Relaxed structures: SbFeO2F2

In SbFeO2F2, one O atom in 12 was replaced by As or Se. All runs used one cell of 36 atoms, in which the atoms and the lattice relaxed.

SbFeO2F2 (C2/c), spin-polarized, relaxed in r2SCAN:
{"group": "C2/c", "cell": {"a": 11.891, "b": 4.984, "c": 5.509, "beta": 103.77}, "sites": [["F", "8f", 0.1972, 0.4522, 0.1821], ["Fe", "4d", 0.25, 0.25, 0.5], ["O", "8f", 0.0981, 0.0891, 0.4699], ["Sb", "4e", 0, 0.1836, 0.75]]}

SbFeO2F2 (C2/c), spin-polarized, relaxed in PBEsol:
{"group": "C2/c", "cell": {"a": 11.802, "b": 4.989, "c": 5.515, "beta": 103.57}, "sites": [["F", "8f", 0.1938, 0.4593, 0.6867], ["Fe", "4c", 0.25, 0.25, 0], ["O", "8f", 0.099, 0.0886, 0.9708], ["Sb", "4e", 0, 0.1858, 0.25]]}

SbFeO2F2 (C2/c), spin-polarized, relaxed in PBE0:
{"group": "C2/c", "cell": {"a": 11.877, "b": 5.022, "c": 5.543, "beta": 103.31}, "sites": [["F", "8f", 0.1981, 0.4617, 0.1911], ["Fe", "4d", 0.25, 0.25, 0.5], ["O", "8f", 0.098, 0.0889, 0.4683], ["Sb", "4e", 0, 0.1783, 0.75]]}

SbFeO2F2 (C2/c), spin-polarized, relaxed in HSE06:
{"group": "C2/c", "cell": {"a": 11.883, "b": 5.027, "c": 5.547, "beta": 103.24}, "sites": [["F", "8f", 0.1982, 0.4626, 0.192], ["Fe", "4d", 0.25, 0.25, 0.5], ["O", "8f", 0.098, 0.089, 0.4682], ["Sb", "4e", 0, 0.1777, 0.75]]}

As substituting for O in SbFeO2F2 (C2/c), 1 in 12, spin-polarized, relaxed in r2SCAN:
36
Lattice="1.279 -5.0657 -5.3564 -4.6538 2.4312 -5.3044 7.6372 2.765 -5.4359" pbc="T T T"
O 2.295 -0.615 -13.071
Sb 3.023 0.889 -11.934
O 4.083 -0.322 -10.83
Fe 5.868 -1.137 -10.7
O 1.662 0.512 -10.529
O 7.698 -2.089 -10.365
F 5.025 2.595 -9.761
F 4.99 -2.647 -9.674
F -0.943 -0.115 -9.597
As -2.887 -1.898 -9.355
Sb 2.582 -0.836 -9.252
Sb 2.177 3.725 -9.192
F 6.173 -0.083 -9.066
F 0.034 2.315 -8.986
F -0.017 -2.753 -8.943
O 3.435 0.604 -8.177
Fe 5.265 1.43 -8.107
O 1.073 -0.372 -7.86
Fe -0.763 -1.125 -7.841
Sb 1.607 -4.062 -7.046
F 4.14 -2.193 -7.032
F -1.958 0.205 -7.004
F 4.44 2.889 -7.003
Sb 1.825 1.026 -6.661
F -0.959 -2.389 -6.372
F 5.47 0.304 -6.405
F -0.726 2.718 -6.333
O 2.669 -0.322 -5.471
O -3.346 2.408 -5.464
Fe 4.453 -1.122 -5.402
O 0.2 0.427 -5.304
Fe -1.607 1.263 -5.291
Sb 1.082 -0.907 -4.134
O 1.842 0.549 -2.927
Fe 3.705 1.338 -2.661
O -0.51 -0.525 -2.569

As substituting for O in SbFeO2F2 (C2/c), 1 in 12, spin-polarized, relaxed in PBEsol:
36
Lattice="1.2497 -5.0422 -5.339 -4.6106 2.4088 -5.2919 7.5573 2.762 -5.4049" pbc="T T T"
O 2.214 -0.611 -13.053
Sb 2.972 0.905 -11.932
O 4.041 -0.314 -10.807
Fe 5.796 -1.136 -10.663
O 1.618 0.504 -10.504
O 7.606 -2.051 -10.379
F 4.93 2.604 -9.703
F 4.865 -2.609 -9.634
F -0.976 -0.094 -9.537
As -2.838 -1.847 -9.254
Sb 2.559 -0.854 -9.241
Sb 2.168 3.714 -9.189
F 6.127 -0.061 -9.047
F 0.073 2.339 -8.982
F 0.014 -2.732 -8.892
O 3.393 0.602 -8.144
Fe 5.197 1.426 -8.076
Fe -0.771 -1.136 -7.823
O 1.025 -0.396 -7.832
Sb 1.535 -4.043 -6.958
F 4.035 -2.204 -7.008
F -1.969 0.154 -6.971
F 4.338 2.86 -6.975
Sb 1.78 1.031 -6.64
F -0.921 -2.405 -6.376
F 5.468 0.288 -6.402
F -0.684 2.67 -6.333
Fe 4.404 -1.111 -5.398
O 2.642 -0.314 -5.442
O -3.276 2.392 -5.391
O 0.167 0.417 -5.273
Fe -1.6 1.254 -5.261
Sb 1.068 -0.917 -4.086
O 1.831 0.55 -2.88
Fe 3.655 1.333 -2.649
O -0.523 -0.543 -2.541

Se substituting for O in SbFeO2F2 (C2/c), 1 in 12, spin-polarized, relaxed in r2SCAN:
36
Lattice="1.2027 -5.0115 -5.435 -4.7282 2.3998 -5.4577 7.5057 2.6893 -5.3972" pbc="T T T"
O 1.97 -0.488 -13.366
Sb 2.765 0.94 -12.116
O 3.848 -0.369 -11.041
Fe 5.62 -1.18 -10.895
O 7.269 -2.203 -10.812
Fe -0.372 1.268 -10.849
O 1.378 0.396 -10.609
F 4.724 -2.593 -9.785
F 5.004 2.397 -9.832
F -1.056 -0.101 -9.72
Sb 2.12 3.93 -9.51
Sb 2.425 -0.862 -9.42
F -0.137 -2.707 -9.193
F 5.909 -0.129 -9.209
F -0.129 2.376 -9.176
Se -3.034 -1.698 -8.743
O 3.292 0.575 -8.334
Fe 5.092 1.361 -8.171
Fe 4.841 -3.666 -8.092
Fe -0.782 -1.242 -8.037
O 0.951 -0.455 -7.873
F 4.172 2.838 -7.195
F 4.079 -2.174 -7.072
F -1.687 0.226 -7.11
Sb 1.473 -4.269 -6.733
Sb 1.718 1.003 -6.738
F -0.891 -2.427 -6.469
F 5.245 0.278 -6.481
F -0.892 2.742 -6.444
O -3.53 1.741 -5.732
O 2.623 -0.295 -5.544
Fe -1.713 1.237 -5.424
O 0.165 0.541 -5.28
Sb 1.008 -0.806 -4.081
O 1.857 0.541 -2.858
O -0.582 -0.526 -2.593

Se substituting for O in SbFeO2F2 (C2/c), 1 in 12, spin-polarized, relaxed in PBEsol:
36
Lattice="1.0838 -5.0267 -5.5092 -4.7971 2.4333 -5.6751 7.2476 2.6556 -5.3251" pbc="T T T"
O 1.645 -0.455 -13.519
Sb 2.487 0.924 -12.262
O 3.544 -0.444 -11.218
Fe -0.621 1.299 -11.052
Fe 5.283 -1.251 -10.979
O 6.902 -2.292 -10.82
O 1.097 0.419 -10.751
F -0.239 2.753 -9.659
F -0.326 -2.442 -9.629
F 4.364 -2.348 -9.586
Sb 2.129 -0.924 -9.577
F 4.563 2.659 -9.598
Sb 1.91 3.961 -9.637
F 5.705 0.08 -9.529
F -1.318 0.401 -9.504
Se -3.212 -1.48 -9.184
O 3.069 0.466 -8.458
Fe -1.043 -1.238 -8.23
Fe 4.831 1.294 -8.226
Fe 4.621 -3.669 -8.106
O 0.708 -0.513 -7.98
F -1.017 -2.745 -6.957
F 3.819 2.498 -6.987
F -1.963 -0.226 -6.858
Sb 1.54 0.976 -6.896
F -0.955 2.445 -6.886
Sb 1.31 -4.289 -6.823
F 3.778 -2.468 -6.801
F 5.156 -0.008 -6.712
O -3.619 1.756 -5.956
O 2.483 -0.279 -5.647
Fe -1.821 1.236 -5.559
O 0.035 0.588 -5.338
Sb 0.915 -0.764 -4.15
O 1.786 0.56 -2.896
O -0.636 -0.531 -2.632

Se substituting for O in SbFeO2F2 (C2/c), 1 in 12, spin-polarized, relaxed in PBE0:
36
Lattice="1.1819 -5.0551 -5.4786 -4.7474 2.4216 -5.5248 7.4694 2.7027 -5.4105" pbc="T T T"
O 1.912 -0.486 -13.471
Sb 2.725 0.931 -12.215
O 3.798 -0.385 -11.145
Fe 5.563 -1.206 -10.97
O 7.206 -2.244 -10.861
Fe -0.415 1.28 -10.938
O 1.329 0.398 -10.684
F 4.671 -2.562 -9.797
F 4.949 2.47 -9.825
F -1.096 -0.016 -9.724
Sb 2.074 3.992 -9.562
Sb 2.381 -0.841 -9.503
F -0.183 -2.671 -9.34
F 5.857 -0.085 -9.328
F -0.17 2.466 -9.313
Se -3.08 -1.678 -8.874
O 3.254 0.571 -8.408
Fe 5.048 1.358 -8.219
Fe 4.8 -3.694 -8.141
Fe -0.808 -1.26 -8.118
O 0.914 -0.469 -7.922
F 4.127 2.796 -7.186
F -1.731 0.117 -7.092
F 4.046 -2.259 -7.046
Sb 1.445 -4.343 -6.774
Sb 1.684 0.975 -6.784
F -0.925 -2.516 -6.606
F 5.204 0.229 -6.563
F -0.907 2.691 -6.577
O -3.54 1.745 -5.819
O 2.602 -0.304 -5.595
Fe -1.737 1.242 -5.481
O 0.147 0.548 -5.308
Sb 0.99 -0.787 -4.101
O 1.847 0.548 -2.885
O -0.59 -0.534 -2.605

Se substituting for O in SbFeO2F2 (C2/c), 1 in 12, spin-polarized, relaxed in HSE06:
36
Lattice="1.1788 -5.0607 -5.4831 -4.7531 2.4249 -5.5338 7.467 2.7046 -5.4103" pbc="T T T"
O 1.903 -0.485 -13.481
Sb 2.717 0.927 -12.223
O 3.791 -0.389 -11.155
Fe 5.556 -1.21 -10.977
O 7.2 -2.248 -10.866
Fe -0.423 1.283 -10.949
O 1.322 0.399 -10.693
F 4.664 -2.559 -9.796
F 4.941 2.479 -9.824
F -1.103 -0.003 -9.724
Sb 2.071 4.002 -9.57
Sb 2.373 -0.841 -9.51
F -0.192 -2.668 -9.356
F 5.853 -0.081 -9.341
F -0.175 2.478 -9.331
Se -3.09 -1.669 -8.891
O 3.249 0.569 -8.415
Fe 5.043 1.358 -8.224
Fe 4.797 -3.698 -8.146
Fe -0.818 -1.262 -8.128
O 0.907 -0.472 -7.928
F 4.122 2.79 -7.184
F -1.738 0.109 -7.089
F 4.041 -2.269 -7.042
Sb 1.441 -4.351 -6.78
Sb 1.679 0.972 -6.791
F -0.932 -2.526 -6.623
F 5.204 0.221 -6.573
F -0.911 2.687 -6.591
O -3.547 1.746 -5.826
O 2.599 -0.305 -5.6
Fe -1.741 1.244 -5.487
O 0.144 0.55 -5.311
Sb 0.989 -0.785 -4.105
O 1.846 0.547 -2.886
O -0.591 -0.536 -2.607
